Relaxed structures: ScAlO3

In ScAlO3, one Sc atom in 8 was replaced by As or Er. All runs used one cell of 40 atoms, in which the atoms and the lattice relaxed.

ScAlO3 (Pnma), relaxed in PBEsol:
{"group": "Pnma", "cell": {"a": 5.22, "b": 7.209, "c": 4.918}, "sites": [["Al", "4a", 0, 0, 0], ["O", "4c", 0.0458, 0.75, 0.123], ["O", "8d", 0.1943, 0.5627, 0.6908], ["Sc", "4c", 0.0703, 0.25, 0.4775]]}

As substituting for Sc in ScAlO3 (Pnma), 1 in 8, relaxed in PBEsol:
40
Lattice="-5.2301 0 -4.9015 5.2685 0 -4.9422 0 -7.2129 0" pbc="T T T"
O 0.256 -1.803 -9.225
O -1.001 -6.74 -8.267
O -1.001 -4.079 -8.267
As 0.144 -5.41 -7.452
Al 2.636 -7.185 -7.393
Al 2.636 -3.634 -7.393
Sc -0.351 -1.803 -7.243
O -2.852 -5.41 -6.751
O 2.558 -5.41 -6.809
O 1.063 -3.137 -6.429
O 1.063 -0.47 -6.429
O -1.56 -3.123 -5.884
O -1.56 -0.484 -5.884
O 3.679 -3.182 -5.844
O 3.679 -0.424 -5.844
O -0.29 -5.41 -5.615
Sc 2.289 -1.803 -5.074
Sc -2.966 -1.803 -4.952
Al -5.19 -7.212 -4.9
Sc 2.999 -5.41 -4.88
Al -5.19 -3.607 -4.9
Al 0.019 -3.572 -4.918
Al 0.019 -0.035 -4.918
Sc -2.281 -5.41 -4.769
O 0.268 -1.803 -4.304
O -3.526 -6.898 -4.07
O -3.526 -3.921 -4.07
O 1.613 -6.741 -3.998
O 1.613 -4.078 -3.998
O -0.985 -6.754 -3.424
O -0.985 -4.065 -3.424
O 2.877 -1.803 -3.104
O -2.355 -1.803 -2.995
Sc 0.364 -5.41 -2.548
Al 2.585 -3.586 -2.455
Al 2.585 -0.021 -2.455
Sc -0.374 -1.803 -2.342
O 1.003 -3.152 -1.55
O 1.003 -0.455 -1.55
O -0.194 -5.41 -0.544

Er substituting for Sc in ScAlO3 (Pnma), 1 in 8, spin-polarized, relaxed in PBEsol:
40
Lattice="-5.243 0 -4.9529 5.2344 0 -4.9438 0 -7.224 0" pbc="T T T"
O 0.238 -1.806 -9.291
O -1.079 -6.828 -8.426
O -1.079 -4.008 -8.426
Er 0.326 -5.418 -7.509
Sc -0.384 -1.806 -7.317
O -2.846 -5.418 -6.826
O 2.452 -5.418 -6.81
O 1.007 -3.173 -6.477
O 1.007 -0.439 -6.477
O -1.594 -3.16 -5.909
O 3.635 -3.14 -5.904
O -1.594 -0.452 -5.909
O 3.635 -0.472 -5.904
O -0.253 -5.418 -5.428
Sc -2.987 -1.806 -5.053
Sc 2.259 -1.806 -5.05
Al -0.008 -3.599 -4.923
Al -0.008 -0.013 -4.923
Sc -2.266 -5.418 -4.839
Sc 2.979 -5.418 -4.835
O 0.242 -1.806 -4.343
O -3.612 -6.803 -4.028
O 1.591 -6.773 -3.997
O 1.591 -4.063 -3.997
O -3.612 -4.033 -4.028
O -1.011 -6.799 -3.396
O -1.011 -4.037 -3.396
O -2.384 -1.806 -3.087
O 2.837 -1.806 -3.072
Sc 0.359 -5.418 -2.593
Al -2.605 -3.603 -2.478
Al 2.6 -3.599 -2.478
Al -2.605 -0.009 -2.478
Al 2.6 -0.013 -2.478
Sc -0.375 -1.806 -2.368
O 1.016 -3.156 -1.53
O 1.016 -0.456 -1.53
O -0.223 -5.418 -0.59
Al -0.003 -3.597 -0.019
Al -0.003 -0.015 -0.019
